Hexagonal Hf2TiN from first principles

Hf2TiN was modelled from Hf2AlN (P63/mmc) by replacing Al by Ti.

Method
r2SCAN: meta-GGA DFT (our DFT code), gave the structure
HSE06: hybrid DFT (our DFT code), relaxed for itself
PBEsol: plane-wave DFT (our DFT code), relaxed for itself
MACE-MPA-0: machine-learned potential, relaxed for itself

Computing times, on virtual CPUs of a shared AMD EPYC server
Method | k-points | One run
r2SCAN (our DFT code) | 13×13×3 | 58 s on 1 CPU
PBEsol (our DFT code) | 13×13×3 | 40 s on 1 CPU
r2SCAN+SOC (VASP) | 13×13×3 | not given
OFR2 (VASP) | 13×13×3 | not given
r2SCAN+rVV10 (our DFT code) | 13×13×3 | 42 s on 1 CPU
HSE06 (our DFT code) | 11×11×3 | 29 s on 8 CPUs
RPA@PBEsol (VASP) | n/a | not given
MACE-MPA-0 | n/a | under 1 s on 1 CPU
PBEsol+DMFT (w2dynamics) | 14×14×4 | not given
One run is the wall time to compute the 8-atom cell from scratch, at fixed geometry with those k-points, plus any analysis of its bands, orbitals and charges, which differs between methods. The RPA's time for a cell covers about twenty starts of its program, on the primitive cell and several k-meshes, which count as one run. DMFT's k-points and times are for primitive cells, which can have fewer atoms, and one run covers its bands and all the iterations of its loop.

HSE06 tends to make a metal's bands too wide and its moments too large, so a GGA is often nearer to measurement. The density of states is a broadened average over interpolated bands, and can be 20% or more from the value at the Fermi level itself.

Properties
Property | r2SCAN | HSE06 | PBEsol | MACE-MPA-0
Formation energy (eV/atom) | −0.942 | −0.892 | −0.913 | −0.900
Volume per atom (Å³) | 16.17 | 16.17 | 15.81 | 16.32
Bulk modulus (GPa) | n/a | n/a | 156 | 169
Density of states at E_F (states/eV per atom) | 0.79 | 0.45 | 0.91 | n/a
Shear modulus (GPa) | n/a | n/a | 85 | 81
Debye temperature from elasticity (K) | n/a | n/a | 368 | 361
Highest phonon at Γ (cm⁻¹) | 488 | 510 | 506 | 438

It has no band gap in r2SCAN, and the states at the Fermi level are mainly Ti d and Hf d. It has none in HSE06 either. Dynamical mean-field theory (PBEsol+DMFT in w2dynamics; U = 4.6 eV and J = 0.57 eV on Ti d; a static U of 6 eV on N p) describes the paramagnet at 600 K. Such results depend on U and J, and some true Mott insulators stay metals. The paramagnet is a Fermi liquid. It has a mass enhancement of 1.1 and no large unscreened d moment.

Stability
At 0 K, r2SCAN finds no imaginary vibration at the zone centre. The RPA's numerical error is about 5 meV per atom in a crystal with a clear gap and 15 in one without (40 in a magnetic metal), or at times three times that, so it doesn't resolve smaller differences. In RPA@PBEsol (VASP), at the r2SCAN geometry and so with some strain energy, this crystal's formation energy from the elements is −0.855 eV/atom.

Structure
The crystal is hexagonal (P63/mmc). Its primitive cell in extended XYZ format, in Å:
8
Lattice="3.1563 0 0 -1.5781 2.7334 0 0 0 14.9985" pbc="T T T"
N 0 0 0
N 0 0 7.499
Ti 0 1.822 3.75
Ti 1.578 0.911 11.249
Hf 0 1.822 8.823
Hf 1.578 0.911 6.176
Hf 1.578 0.911 1.324
Hf 0 1.822 13.675